Relaxed structures: Hf2ZrO6

In Hf2ZrO6, every Zr atom was replaced by Ti, Nb or Sn. Each began in the structure of Hf2ZrO6, and the atoms and the lattice relaxed within its symmetry.

Hf2NbO6 (P-3m1), unstable to distortion according to a learned potential, relaxed in r2SCAN (VASP):
{"group": "P-3m1", "cell": {"a": 3.536, "c": 8.743}, "sites": [["Hf", "2d", "1/3", "2/3", 0.6676], ["Nb", "1a", 0, 0, 0], ["O", "2c", 0, 0, 0.2484], ["O", "2d", "1/3", "2/3", 0.4171], ["O", "2d", "1/3", "2/3", 0.9185]]}

Hf2SnO6 (P-3m1), unstable to distortion according to a learned potential, relaxed in PBEsol (GPAW):
{"group": "P-3m1", "cell": {"a": 3.543, "c": 8.926}, "sites": [["Hf", "2d", "1/3", "2/3", 0.6649], ["O", "2c", 0, 0, 0.2507], ["O", "2d", "1/3", "2/3", 0.4188], ["O", "2d", "1/3", "2/3", 0.915], ["Sn", "1a", 0, 0, 0]]}
